Relaxed structures: TaGaOCl4

In a sheet of TaGaOCl4, one Cl atom in 16 was replaced by S, Se or Br. All runs used one cell of 28 atoms, in which the atoms and the in-plane lattice relaxed.

A sheet of TaGaOCl4, relaxed in HSE06:
28
Lattice="-7.2089 7.7965 0 -7.2089 -7.7965 0 0 0 16.4141" pbc="T T F"
Cl -9.115 -5.381 6.54
Cl -5.303 -5.381 6.54
Cl -12.512 -1.483 6.54
Cl -9.115 -1.483 6.54
Cl -5.303 -1.483 6.54
Cl -1.906 -1.483 6.54
Cl -9.115 2.415 6.54
Cl -5.303 2.415 6.54
Ga -7.209 -7.76 8.207
Ga -7.209 -3.862 8.207
O -10.813 -3.472 8.207
O -3.604 -3.472 8.207
Ta -10.813 -1.666 8.207
Ta -3.604 -1.666 8.207
Ga -7.209 0.036 8.207
O -10.813 0.426 8.207
O -3.604 0.426 8.207
Ta -10.813 2.232 8.207
Ta -3.604 2.232 8.207
Ga -7.209 3.935 8.207
Cl -9.115 -5.381 9.874
Cl -5.303 -5.381 9.874
Cl -12.512 -1.483 9.874
Cl -9.115 -1.483 9.874
Cl -5.303 -1.483 9.874
Cl -1.906 -1.483 9.874
Cl -9.115 2.415 9.874
Cl -5.303 2.415 9.874

A sheet of TaGaOCl4, relaxed in PBEsol:
28
Lattice="-6.9819 7.7342 0 -6.9819 -7.7342 0 0 0 16.4141" pbc="T T F"
Cl -8.771 -5.352 6.547
Cl -5.192 -5.352 6.547
Cl -12.174 -1.484 6.547
Cl -8.771 -1.484 6.547
Cl -5.192 -1.484 6.547
Cl -1.789 -1.484 6.547
Cl -8.771 2.383 6.547
Cl -5.192 2.383 6.547
Ga -6.982 -7.66 8.207
Ga -6.982 -3.793 8.207
O -10.473 -3.463 8.207
O -3.491 -3.463 8.207
Ta -10.473 -1.62 8.207
Ta -3.491 -1.62 8.207
Ga -6.982 0.074 8.207
O -10.473 0.404 8.207
O -3.491 0.404 8.207
Ta -10.473 2.247 8.207
Ta -3.491 2.247 8.207
Ga -6.982 3.942 8.207
Cl -8.771 -5.352 9.867
Cl -5.192 -5.352 9.867
Cl -12.174 -1.484 9.867
Cl -8.771 -1.484 9.867
Cl -5.192 -1.484 9.867
Cl -1.789 -1.484 9.867
Cl -8.771 2.383 9.867
Cl -5.192 2.383 9.867

A sheet of TaGaOCl4, relaxed in r2SCAN:
28
Lattice="-7.1281 7.7785 0 -7.1281 -7.7785 0 0 0 16.4141" pbc="T T F"
Cl -8.99 -5.366 6.537
Cl -5.267 -5.366 6.537
Cl -12.395 -1.477 6.537
Cl -8.99 -1.477 6.537
Cl -5.267 -1.477 6.537
Cl -1.861 -1.477 6.537
Cl -8.99 2.413 6.537
Cl -5.267 2.413 6.537
Ga -7.128 -7.774 8.207
Ga -7.128 -3.885 8.207
O -10.692 -3.464 8.207
O -3.564 -3.464 8.207
Ta -10.692 -1.643 8.207
Ta -3.564 -1.643 8.207
Ga -7.128 0.004 8.207
O -10.692 0.425 8.207
O -3.564 0.425 8.207
Ta -10.692 2.247 8.207
Ta -3.564 2.247 8.207
Ga -7.128 3.893 8.207
Cl -8.99 -5.366 9.877
Cl -5.267 -5.366 9.877
Cl -12.395 -1.477 9.877
Cl -8.99 -1.477 9.877
Cl -5.267 -1.477 9.877
Cl -1.861 -1.477 9.877
Cl -8.99 2.413 9.877
Cl -5.267 2.413 9.877

A sheet of TaGaOCl4, relaxed in r2SCAN+SOC:
28
Lattice="-7.13 7.7711 0 -7.13 -7.7711 0 0 0 16.4141" pbc="T T F"
Cl -8.993 -5.361 6.537
Cl -5.267 -5.361 6.537
Cl -12.397 -1.476 6.537
Cl -8.993 -1.476 6.537
Cl -5.267 -1.476 6.537
Cl -1.863 -1.476 6.537
Cl -8.993 2.41 6.537
Cl -5.267 2.41 6.537
Ga -7.13 -7.767 8.207
Ga -7.13 -3.881 8.207
O -10.695 -3.462 8.207
O -3.565 -3.462 8.207
Ta -10.695 -1.64 8.207
Ta -3.565 -1.64 8.207
Ga -7.13 0.004 8.207
O -10.695 0.424 8.207
O -3.565 0.424 8.207
Ta -10.695 2.246 8.207
Ta -3.565 2.246 8.207
Ga -7.13 3.89 8.207
Cl -8.993 -5.361 9.877
Cl -5.267 -5.361 9.877
Cl -12.397 -1.476 9.877
Cl -8.993 -1.476 9.877
Cl -5.267 -1.476 9.877
Cl -1.863 -1.476 9.877
Cl -8.993 2.41 9.877
Cl -5.267 2.41 9.877

A sheet of TaGaOCl4, relaxed in HISS:
28
Lattice="-7.166 7.7366 0 -7.166 -7.7366 0 0 0 16.4141" pbc="T T F"
Cl -9.054 -5.358 6.547
Cl -5.277 -5.358 6.547
Cl -12.443 -1.489 6.547
Cl -9.054 -1.489 6.547
Cl -5.277 -1.489 6.547
Cl -1.889 -1.489 6.547
Cl -9.054 2.379 6.547
Cl -5.277 2.379 6.547
Ga -7.166 -7.617 8.207
Ga -7.166 -3.749 8.207
O -10.749 -3.46 8.207
O -3.583 -3.46 8.207
Ta -10.749 -1.652 8.207
Ta -3.583 -1.652 8.207
Ga -7.166 0.119 8.207
O -10.749 0.408 8.207
O -3.583 0.408 8.207
Ta -10.749 2.216 8.207
Ta -3.583 2.216 8.207
Ga -7.166 3.988 8.207
Cl -9.054 -5.358 9.867
Cl -5.277 -5.358 9.867
Cl -12.443 -1.489 9.867
Cl -9.054 -1.489 9.867
Cl -5.277 -1.489 9.867
Cl -1.889 -1.489 9.867
Cl -9.054 2.379 9.867
Cl -5.277 2.379 9.867

Br substituting for Cl in a sheet of TaGaOCl4, 1 in 16, relaxed in HSE06:
28
Lattice="-7.2774 7.8219 0 -7.212 -7.7618 0 0 0 16.4141" pbc="T T F"
Br -5.376 -5.4 6.381
Cl -9.195 -5.328 6.532
Cl -1.946 -1.459 6.53
Cl -12.57 -1.459 6.562
Cl -5.34 -1.466 6.552
Cl -9.177 -1.44 6.558
Cl -5.364 2.431 6.575
Cl -9.162 2.461 6.569
Ga -7.146 -3.806 8.103
Ga -14.375 0.132 8.143
O -3.633 -3.461 8.2
O -10.87 -3.427 8.238
Ta -3.603 -1.651 8.217
Ta -10.845 -1.621 8.241
Ga -7.143 0.055 8.214
O -3.652 0.437 8.22
O -10.879 0.472 8.22
Ta -3.624 2.243 8.238
Ta -10.841 2.278 8.238
Ga -7.138 3.986 8.194
Cl -5.34 -5.368 9.831
Cl -9.158 -5.343 9.887
Cl -5.336 -1.484 9.87
Cl -1.939 -1.475 9.882
Cl -12.582 -1.429 9.879
Cl -9.182 -1.428 9.911
Cl -5.354 2.421 9.891
Cl -9.208 2.47 9.921

Br substituting for Cl in a sheet of TaGaOCl4, 1 in 16, relaxed in PBEsol:
28
Lattice="-7.0627 7.7758 0 -6.9576 -7.6784 0 0 0 16.4141" pbc="T T F"
Br -5.232 -5.373 6.396
Cl -8.828 -5.255 6.535
Cl -5.215 -1.471 6.55
Cl -1.811 -1.44 6.536
Cl -12.212 -1.43 6.574
Cl -8.811 -1.418 6.572
Cl -5.254 2.405 6.576
Cl -8.798 2.461 6.581
Ga -6.876 -7.57 8.145
Ga -6.93 -3.723 8.132
O -10.515 -3.387 8.241
O -3.504 -3.44 8.19
Ta -3.485 -1.592 8.21
Ta -10.495 -1.542 8.247
Ga -6.937 0.107 8.201
O -3.54 0.425 8.212
O -10.518 0.478 8.221
Ta -10.493 2.323 8.238
Ta -3.522 2.271 8.231
Ga -6.947 4.01 8.206
Cl -5.195 -5.334 9.835
Cl -8.78 -5.282 9.867
Cl -5.212 -1.487 9.859
Cl -1.807 -1.458 9.864
Cl -12.222 -1.401 9.882
Cl -8.813 -1.399 9.902
Cl -5.242 2.387 9.885
Cl -8.843 2.48 9.909

Br substituting for Cl in a sheet of TaGaOCl4, 1 in 16, relaxed in r2SCAN:
28
Lattice="-7.1851 7.7759 0 -7.1619 -7.7545 0 0 0 16.4141" pbc="T T F"
Br -5.354 -5.386 6.373
Cl -9.107 -5.341 6.532
Cl -1.915 -1.466 6.527
Cl -12.481 -1.477 6.564
Cl -9.077 -1.473 6.554
Cl -5.32 -1.466 6.551
Cl -9.04 2.421 6.57
Cl -5.334 2.42 6.574
Ga -7.06 -3.835 8.087
Ga -14.205 0.063 8.136
O -3.615 -3.46 8.197
O -10.786 -3.445 8.241
Ta -10.736 -1.62 8.249
Ta -3.565 -1.632 8.221
Ga -7.041 0.014 8.201
O -10.776 0.44 8.218
O -3.628 0.425 8.221
Ta -3.579 2.25 8.247
Ta -10.718 2.264 8.244
Ga -7.031 3.93 8.171
Cl -5.327 -5.355 9.83
Cl -9.072 -5.361 9.9
Cl -9.079 -1.461 9.92
Cl -5.318 -1.485 9.87
Cl -1.913 -1.484 9.892
Cl -12.488 -1.44 9.884
Cl -9.094 2.428 9.932
Cl -5.328 2.408 9.892

Br substituting for Cl in a sheet of TaGaOCl4, 1 in 16, relaxed in r2SCAN+SOC:
28
Lattice="-7.1918 7.7652 0 -7.1676 -7.7431 0 0 0 16.4141" pbc="T T F"
Br -5.36 -5.379 6.372
Cl -9.118 -5.335 6.529
Cl -1.922 -1.467 6.526
Cl -12.492 -1.477 6.563
Cl -9.089 -1.471 6.552
Cl -5.327 -1.464 6.553
Cl -9.052 2.416 6.57
Cl -5.34 2.414 6.575
Ga -7.055 -3.823 8.091
Ga -14.204 0.069 8.134
O -3.623 -3.456 8.198
O -10.798 -3.441 8.239
Ta -10.743 -1.614 8.246
Ta -3.567 -1.626 8.221
Ga -7.034 0.021 8.207
O -10.791 0.439 8.217
O -3.633 0.424 8.22
Ta -10.727 2.265 8.243
Ta -3.579 2.251 8.245
Ga -7.025 3.929 8.178
Cl -5.334 -5.35 9.828
Cl -9.081 -5.354 9.899
Cl -9.092 -1.46 9.92
Cl -5.323 -1.483 9.871
Cl -1.918 -1.485 9.893
Cl -12.5 -1.44 9.881
Cl -9.109 2.422 9.933
Cl -5.331 2.403 9.892

Br substituting for Cl in a sheet of TaGaOCl4, 1 in 16, relaxed in HISS:
28
Lattice="-7.2088 7.7434 0 -7.1823 -7.7195 0 0 0 16.4141" pbc="T T F"
Br -5.354 -5.377 6.39
Cl -9.129 -5.337 6.541
Cl -1.92 -1.48 6.542
Cl -12.492 -1.489 6.57
Cl -9.104 -1.475 6.564
Cl -5.308 -1.479 6.557
Cl -9.078 2.394 6.578
Cl -5.324 2.389 6.581
Ga -7.111 -7.563 8.143
Ga -7.133 -3.714 8.104
O -3.612 -3.458 8.2
O -10.798 -3.442 8.235
Ta -10.779 -1.632 8.241
Ta -3.587 -1.644 8.219
Ga -7.127 0.124 8.21
O -10.799 0.427 8.217
O -3.62 0.41 8.22
Ta -10.764 2.236 8.238
Ta -3.597 2.22 8.238
Ga -7.114 4.026 8.193
Cl -5.314 -5.353 9.831
Cl -9.092 -5.351 9.876
Cl -12.499 -1.463 9.877
Cl -9.107 -1.463 9.898
Cl -5.305 -1.496 9.866
Cl -1.915 -1.494 9.873
Cl -9.122 2.402 9.909
Cl -5.311 2.379 9.887
